Relaxed structures: Kr

In pure Kr at 4 GPa, every Kr atom was replaced by He, Ne, Ar or Xe. Each began in the structure of Kr, and the atoms and the lattice relaxed at 4 GPa within its symmetry.

Kr (Fm-3m), at 4 GPa, relaxed in HSE06+D3 (VASP):
{"group": "Fm-3m", "cell": {"a": 5.124}, "sites": [["Kr", "4a", 0, 0, 0]]}

Kr (Fm-3m), at 4 GPa, relaxed in r2SCAN+rVV10 (VASP):
{"group": "Fm-3m", "cell": {"a": 5.031}, "sites": [["Kr", "4a", 0, 0, 0]]}

He (Fm-3m), at 4 GPa, relaxed in HSE06+D3 (VASP) (doubtful: two programs disagree under rVV10):
{"group": "Fm-3m", "cell": {"a": 3.232}, "sites": [["He", "4a", 0, 0, 0]]}

He (Fm-3m), at 4 GPa, relaxed in rVV10 (our DFT code) (doubtful: two programs disagree under rVV10):
{"group": "Fm-3m", "cell": {"a": 3.235}, "sites": [["He", "4a", 0, 0, 0]]}

He (Fm-3m), at 4 GPa, relaxed in r2SCAN+D3(BJ) (our DFT code) (doubtful: two programs disagree under rVV10):
{"group": "Fm-3m", "cell": {"a": 3.255}, "sites": [["He", "4a", 0, 0, 0]]}

He (Fm-3m), at 4 GPa, relaxed in LDA (Quantum ESPRESSO):
{"group": "Fm-3m", "cell": {"a": 3.073}, "sites": [["He", "4a", 0, 0, 0]]}

He (Fm-3m), at 4 GPa, relaxed in r2SCAN+rVV10 (VASP):
{"group": "Fm-3m", "cell": {"a": 3.211}, "sites": [["He", "4a", 0, 0, 0]]}

Ne (Fm-3m), at 4 GPa, relaxed in HSE06+D3 (VASP) (doubtful: two programs disagree under rVV10):
{"group": "Fm-3m", "cell": {"a": 3.783}, "sites": [["Ne", "4a", 0, 0, 0]]}

Ne (Fm-3m), at 4 GPa, relaxed in rVV10 (our DFT code) (doubtful: two programs disagree under rVV10):
{"group": "Fm-3m", "cell": {"a": 3.739}, "sites": [["Ne", "4a", 0, 0, 0]]}

Ne (Fm-3m), at 4 GPa, relaxed in r2SCAN+D3(BJ) (our DFT code) (doubtful: two programs disagree under rVV10):
{"group": "Fm-3m", "cell": {"a": 3.701}, "sites": [["Ne", "4a", 0, 0, 0]]}

Ne (Fm-3m), at 4 GPa, relaxed in LDA (Quantum ESPRESSO):
{"group": "Fm-3m", "cell": {"a": 3.593}, "sites": [["Ne", "4a", 0, 0, 0]]}

Ne (Fm-3m), at 4 GPa, relaxed in r2SCAN+rVV10 (VASP):
{"group": "Fm-3m", "cell": {"a": 3.643}, "sites": [["Ne", "4a", 0, 0, 0]]}

Ar (Fm-3m), at 4 GPa, relaxed in HSE06+D3 (VASP):
{"group": "Fm-3m", "cell": {"a": 4.784}, "sites": [["Ar", "4a", 0, 0, 0]]}

Ar (Fm-3m), at 4 GPa, relaxed in r2SCAN+rVV10 (VASP):
{"group": "Fm-3m", "cell": {"a": 4.674}, "sites": [["Ar", "4a", 0, 0, 0]]}

Xe (Fm-3m), at 4 GPa, relaxed in rVV10 (our DFT code):
{"group": "Fm-3m", "cell": {"a": 5.487}, "sites": [["Xe", "4a", 0, 0, 0]]}

Xe (Fm-3m), at 4 GPa, relaxed in LDA (Quantum ESPRESSO):
{"group": "Fm-3m", "cell": {"a": 5.353}, "sites": [["Xe", "4a", 0, 0, 0]]}

Xe (Fm-3m), at 4 GPa, relaxed in r2SCAN+rVV10 (VASP):
{"group": "Fm-3m", "cell": {"a": 5.498}, "sites": [["Xe", "4a", 0, 0, 0]]}
